Relaxed structures: ZrSc3N4

In ZrSc3N4, every Sc atom was replaced by Ti, Nb or Hf. Each began in the structure of ZrSc3N4, and the atoms and the lattice relaxed within its symmetry.

ZrTi3N4 (Pm-3m), relaxed in r2SCAN (VASP):
{"group": "Pm-3m", "cell": {"a": 4.349}, "sites": [["N", "1b", 0.5, 0.5, 0.5], ["N", "3d", 0, 0, 0.5], ["Ti", "3c", 0, 0.5, 0.5], ["Zr", "1a", 0, 0, 0]]}

ZrNb3N4 (Pm-3m), unstable to distortion according to a learned potential, relaxed in r2SCAN (VASP):
{"group": "Pm-3m", "cell": {"a": 4.455}, "sites": [["N", "1b", 0.5, 0.5, 0.5], ["N", "3d", 0, 0, 0.5], ["Nb", "3c", 0, 0.5, 0.5], ["Zr", "1a", 0, 0, 0]]}

ZrNb3N4 (Pm-3m), unstable to distortion according to a learned potential, relaxed in PBEsol (VASP):
{"group": "Pm-3m", "cell": {"a": 4.421}, "sites": [["N", "1b", 0.5, 0.5, 0.5], ["N", "3d", 0, 0, 0.5], ["Nb", "3c", 0, 0.5, 0.5], ["Zr", "1a", 0, 0, 0]]}

Hf3ZrN4 (Pm-3m), relaxed in r2SCAN (VASP):
{"group": "Pm-3m", "cell": {"a": 4.53}, "sites": [["Hf", "3c", 0, 0.5, 0.5], ["N", "1b", 0.5, 0.5, 0.5], ["N", "3d", 0, 0, 0.5], ["Zr", "1a", 0, 0, 0]]}

Hf3ZrN4 (Pm-3m), relaxed in LAK (VASP):
{"group": "Pm-3m", "cell": {"a": 4.567}, "sites": [["Hf", "3c", 0, 0.5, 0.5], ["N", "1b", 0.5, 0.5, 0.5], ["N", "3d", 0, 0, 0.5], ["Zr", "1a", 0, 0, 0]]}

ZrNb3N4 (Pm-3m), held on the lattice of ZrSc3N4, relaxed in r2SCAN (VASP):
{"group": "Pm-3m", "cell": {"a": 4.525}, "sites": [["N", "1b", 0.5, 0.5, 0.5], ["N", "3d", 0, 0, 0.5], ["Nb", "3c", 0, 0.5, 0.5], ["Zr", "1a", 0, 0, 0]]}

ZrNb3N4 (Pm-3m), held on the lattice of ZrSc3N4, relaxed in PBEsol (VASP):
{"group": "Pm-3m", "cell": {"a": 4.49}, "sites": [["N", "1b", 0.5, 0.5, 0.5], ["N", "3d", 0, 0, 0.5], ["Nb", "3c", 0, 0.5, 0.5], ["Zr", "1a", 0, 0, 0]]}
